La2YTi (Pmmm)

La2YTi was modelled from La2YSc (Pmmm) by replacing Sc by Ti.

We optimised the atoms and lattice with plane-wave r2SCAN in our DFT code, keeping the symmetry. For comparison we relaxed it with PBEsol (our DFT code).

Computing times, on virtual CPUs of a shared AMD EPYC server
Method | k-points | One run
r2SCAN (our DFT code) | 10×8×5 | 47 s on 1 CPU
PBEsol (our DFT code) | 10×8×5 | 30 s on 1 CPU
r2SCAN+SOC (our DFT code) | 10×8×5 | 99 s on 1 CPU
MS0 (VASP) | 10×8×5 | not given
HSE06 (VASP) | 8×8×4 | not given
PBEsol+DMFT (w2dynamics) | 10×10×4 | not given
One run is the wall time to compute the 4-atom cell from scratch, at fixed geometry with those k-points, plus any analysis of its bands, orbitals and charges, which differs between methods. HSE06 (VASP) takes its exact exchange from every second k-point along each axis. DMFT's k-points and times are for primitive cells, which can have fewer atoms, and one run covers its bands and all the iterations of its loop.

The cell's proportions changed by 68% as it relaxed. To within 0.02 Å, the relaxed crystal has the higher symmetry P4/mmm. A machine-learned potential finds that this structure, once disturbed, distorts and gains at least 29 meV per atom. In a test of crystals so near a higher symmetry, about one in twenty had stopped over 1 meV per atom short of its minimum. The plasma energy is the unscreened one, from the bands' slopes on the Fermi surface, which was sampled on a fine grid of its own, and not on the k-mesh. It is not the plasmon's energy, which is shifted by transitions between bands. Among metals that have been measured, Drude fits to optical data mostly come within 10% of such values for simple and noble metals. They are up to about 40% lower for transition metals and their compounds, and lower still for strongly correlated ones. The mean over directions is a root mean square. The product ρλ of resistivity and mean free path follows from the Fermi surface alone, which was sampled on a fine grid of its own, and not on the k-mesh. It assumes one mean free path λ for all electrons, and gives neither ρ nor λ by itself. The smaller it is, the less resistivity a thin film's or wire's surfaces add. As a guide to real films it is rough: among metals that have been measured, fits to resistivity against thickness match it for some, and are larger for most, at times tenfold. The mean over directions is a harmonic one.

Property | r2SCAN | PBEsol
Formation energy (eV/atom) | 0.228 | 0.197
Volume per atom (Å³) | 30.29 | 28.24
Drude plasma energy (mean over directions), in eV | 3.75 | 4.15
Resistivity times mean free path, ρλ (mean over directions), in 10⁻¹⁶ Ω m² | 13.3 | 11.2

It has no band gap in r2SCAN, and the states at the Fermi level are mainly La d, Ti d and Y d. It has none in HSE06 either. The hybrid HSE06 in our DFT code has no result, as it relaxes the parent to another structure. The machine-learned potential PET-OMAD-S has no result, as it relaxes the parent to another structure. Dynamical mean-field theory (PBEsol+DMFT in w2dynamics; U = 3.7 eV and J = 0.57 eV on Ti d; no 4f states) describes the paramagnet at 600 K. Such results depend on U and J. The paramagnet is a Fermi liquid. It has a mass enhancement of 1.2 and no large unscreened d moment.

At 0 K, PBEsol finds no imaginary vibration at the zone centre. In r2SCAN it is unstable against its elements.

data_La2YTi
_symmetry_space_group_name_H-M 'Pmmm'
_symmetry_Int_Tables_number 47
_cell_length_a 3.571
_cell_length_b 3.58
_cell_length_c 9.479
_cell_angle_alpha 90
_cell_angle_beta 90
_cell_angle_gamma 90
loop_
_atom_site_label
_atom_site_fract_x
_atom_site_fract_y
_atom_site_fract_z
Ti1 0.5 0.5 0.5
Y1 0.5 0.5 0
La1 0 0 0.2779